Li2Bi2Se3S (Imm2)

Li2Bi2Se3S was derived from NaBiS2 (I41/amd) by replacing 75% of the S by Se in an ordered pattern, then replacing Na by Li.

How was it computed?
Structure relaxed by LDA in the program VASP. Also run on that structure: the hybrid HSE06@PBE (GPAW). Relaxed separately: the machine-learned potential PET-MAD-S 1.6.

Computing times, on virtual CPUs of a shared server
Method | k-points | One run
LDA (VASP) | 6×6×6 | not given
LAK (VASP) | 6×6×6 | not given
HSE06@PBE (GPAW) | 4×4×4 | 6.5 min on 2 CPUs
PET-MAD-S 1.6 | n/a | under 1 s on 1 CPU
One run is the wall time to compute the 8-atom cell from scratch, at fixed geometry with those k-points, plus any analysis of its bands, orbitals and charges, which differs between methods.

The HSE06@PBE k-mesh misses a band edge, which was reached by a step of 0.46 eV along the LDA bands. Spin-orbit coupling is left out of the properties listed below, though the crystal holds Bi. The formation energy's elemental references include the S8 molecule. In LDA, the conduction edge lies off the points of symmetry and was only roughly located, which at times puts the electron mass 10% or more off.

Where are the atoms?
The crystal is orthorhombic (Imm2). Its primitive cell in POSCAR format:
Li2Bi2Se3S
1.0
-2.8495 5.6186 -2.8076
2.8495 5.6186 2.8076
2.8495 -5.6186 -2.8076
Li Se S Bi
2 3 1 2
Direct
0.9884 0.9884 0
0.7519 0.2519 0.5
0.5078 0.0078 0.5
0.9942 0.4942 0.5
0.2466 0.2466 0
0.7532 0.7532 0
0.2525 0.7525 0.5
0.5054 0.5054 0

What does the calculation predict?
Method | Band gap (eV) | Formation energy (eV/atom) | Volume per atom (Å³) | Harmonic-mean electron mass (m_e)
LDA | 0.41 | −0.733 | 22.48 | 0.091
HSE06@PBE | 0.70 | n/a | n/a | n/a
PET-MAD-S 1.6 | n/a | −0.812 | 23.80 | n/a

In LDA the gap is indirect; the valence edge is mainly Se p and Bi s; the conduction edge is mainly Bi p.

What is known of its stability?
At 0 K, PET-MAD-S 1.6 finds it unstable, with imaginary vibration at the zone centre (down to 90i cm⁻¹).